Relaxed structures: Zn3CdAs8

One point defect at a time was put into Zn3CdAs8: As vacancy (next to 2 As, 1 Cd and 1 Zn); Zn vacancy (site 2 of 2); Cd-on-Zn antisite (site 2 of 2). The perfect cell has 24 atoms. Its lattice was held, and the atoms relaxed.

Zn3CdAs8 (C222), relaxed in r2SCAN:
{"group": "C222", "cell": {"a": 10.836, "b": 11.104, "c": 4.47}, "sites": [["As", "8l", 0.0999, 0.1472, 0.3737], ["As", "8l", 0.1017, 0.34, 0.1126], ["Cd", "2c", 0, 0.5, 0.5], ["Zn", "2a", 0, 0, 0], ["Zn", "4k", 0.25, 0.25, 0.7349]]}

A neutral As vacancy (next to 2 As, 1 Cd and 1 Zn) in Zn3CdAs8 (C222), 24-atom cell, relaxed in r2SCAN:
23
Lattice="-0.0946 7.757 4.4703 7.757 -0.0946 4.4703 7.757 -0.0946 -4.4703" pbc="T T T"
As 9.724 0.226 -2.695
As 8.147 1.827 -1.726
Zn 3.873 -0.005 -1.105
As 5.647 4.238 -0.677
As 9.71 3.331 -0.593
Zn 7.612 0.428 0.256
Zn 7.714 7.361 0.31
As 11.23 1.768 0.532
As 3.467 1.851 0.577
Cd 7.443 3.428 1.159
As 9.735 0.192 1.684
As 5.754 6.869 1.98
Zn 11.658 3.704 2.052
Zn 3.786 3.801 2.192
As 8.202 1.6 2.999
As 5.838 4.779 3.395
Zn 11.559 7.61 3.405
As 9.786 3.267 3.762
As 11.901 5.66 4.979
As 4.219 5.803 4.983
Cd 7.826 4.149 5.315
As 5.695 7.31 6.207
As 7.247 5.796 7.335

A neutral As vacancy (next to 2 As, 1 Cd and 1 Zn) in Zn3CdAs8 (C222), 24-atom cell, relaxed in PBEsol:
23
Lattice="-0.0899 7.6646 4.4322 7.6646 -0.0899 4.4322 7.6646 -0.0899 -4.4322" pbc="T T T"
As 9.632 0.215 -2.681
As 8.029 1.83 -1.751
Zn 3.835 0.022 -1.115
As 5.587 4.174 -0.67
As 9.573 3.341 -0.574
Zn 7.498 0.426 0.211
Zn 7.621 7.285 0.317
As 11.099 1.753 0.525
As 3.479 1.838 0.573
Cd 7.321 3.337 1.158
As 9.608 0.147 1.652
Zn 11.515 3.671 2.03
As 5.716 6.813 1.981
Zn 3.746 3.755 2.196
As 8.095 1.567 2.992
As 5.79 4.709 3.375
Zn 11.432 7.528 3.382
As 9.687 3.257 3.733
As 4.137 5.74 4.938
As 11.741 5.601 4.954
Cd 7.714 4.074 5.272
As 5.631 7.247 6.16
As 7.207 5.733 7.273

A neutral Zn vacancy (site 2 of 2) in Zn3CdAs8 (C222), 24-atom cell, relaxed in r2SCAN:
23
Lattice="-0.0946 7.757 4.4703 7.757 -0.0946 4.4703 7.757 -0.0946 -4.4703" pbc="T T T"
As 9.814 0.204 -2.727
As 8.216 1.684 -1.664
Zn 11.711 -0.07 -1.086
As 9.755 3.297 -0.656
As 5.69 4.283 -0.615
Zn 7.757 -0.095 0.071
As 3.493 1.845 0.547
As 11.238 1.807 0.572
Cd 7.786 3.848 1.1
As 9.671 0.275 1.709
As 5.606 7.364 1.743
Zn 3.831 3.831 2.135
Zn 11.588 3.737 2.182
As 8.138 1.786 2.824
As 7.204 5.884 2.807
Zn 3.708 7.638 3.384
As 5.664 4.271 3.814
As 9.729 3.285 3.856
As 11.926 5.723 5.018
As 4.182 5.761 5.042
Cd 7.633 3.719 5.571
As 5.748 7.293 6.179
As 7.282 5.782 7.294

A neutral Zn vacancy (site 2 of 2) in Zn3CdAs8 (C222), 24-atom cell, relaxed in PBEsol:
23
Lattice="-0.0899 7.6646 4.4322 7.6646 -0.0899 4.4322 7.6646 -0.0899 -4.4322" pbc="T T T"
As 9.66 0.171 -2.735
As 8.07 1.679 -1.665
Zn 11.53 -0.08 -1.094
As 9.627 3.293 -0.646
As 5.632 4.215 -0.619
Zn 7.665 -0.09 0.071
As 3.478 1.82 0.538
As 11.123 1.78 0.562
Cd 7.646 3.712 1.113
As 9.561 0.231 1.703
As 5.579 7.314 1.697
Zn 3.787 3.787 2.109
Zn 11.452 3.697 2.155
As 7.169 5.806 2.767
As 7.993 1.709 2.853
Zn 3.709 7.564 3.338
As 9.608 3.27 3.813
As 5.612 4.192 3.786
As 4.116 5.705 4.994
As 11.761 5.665 4.971
Cd 7.594 3.773 5.545
As 5.678 7.254 6.136
As 7.246 5.775 7.286

A neutral Cd-on-Zn antisite (site 2 of 2) in Zn3CdAs8 (C222), 24-atom cell, relaxed in r2SCAN:
24
Lattice="-0.0946 7.757 4.4703 7.757 -0.0946 4.4703 7.757 -0.0946 -4.4703" pbc="T T T"
Cd 7.757 -0.095 -4.401
As 9.803 0.257 -2.705
As 8.223 1.741 -1.598
Zn 11.702 -0.129 -1.079
As 9.768 3.323 -0.617
As 5.664 4.245 -0.614
Zn 7.757 -0.095 0.074
As 11.268 1.797 0.557
As 3.502 1.884 0.552
Cd 7.741 3.882 1.078
As 9.713 0.278 1.667
As 5.616 7.311 1.765
Zn 11.588 3.737 2.178
Zn 3.831 3.831 2.156
As 8.197 1.834 2.757
As 7.196 5.827 2.872
Zn 3.717 7.697 3.391
As 9.756 3.322 3.857
As 5.651 4.244 3.853
As 11.918 5.683 5.022
As 4.152 5.771 5.027
Cd 7.678 3.686 5.549
As 5.706 7.29 6.137
As 7.223 5.734 7.227

A neutral Cd-on-Zn antisite (site 2 of 2) in Zn3CdAs8 (C222), 24-atom cell, relaxed in PBEsol:
24
Lattice="-0.0899 7.6646 4.4322 7.6646 -0.0899 4.4322 7.6646 -0.0899 -4.4322" pbc="T T T"
Cd 7.665 -0.09 -4.364
As 9.686 0.227 -2.68
As 8.099 1.724 -1.58
Zn 11.571 -0.118 -1.067
As 9.658 3.317 -0.611
As 5.601 4.169 -0.605
Zn 7.665 -0.09 0.084
As 3.488 1.86 0.546
As 11.168 1.78 0.553
Cd 7.662 3.856 1.067
As 9.602 0.249 1.651
As 5.553 7.258 1.752
Zn 3.787 3.787 2.126
Zn 11.452 3.697 2.158
As 8.069 1.817 2.725
As 7.141 5.761 2.852
Zn 3.668 7.603 3.365
As 9.639 3.315 3.827
As 5.581 4.168 3.821
As 11.751 5.625 4.978
As 4.072 5.705 4.985
Cd 7.577 3.629 5.499
As 5.637 7.235 6.083
As 7.17 5.668 7.157
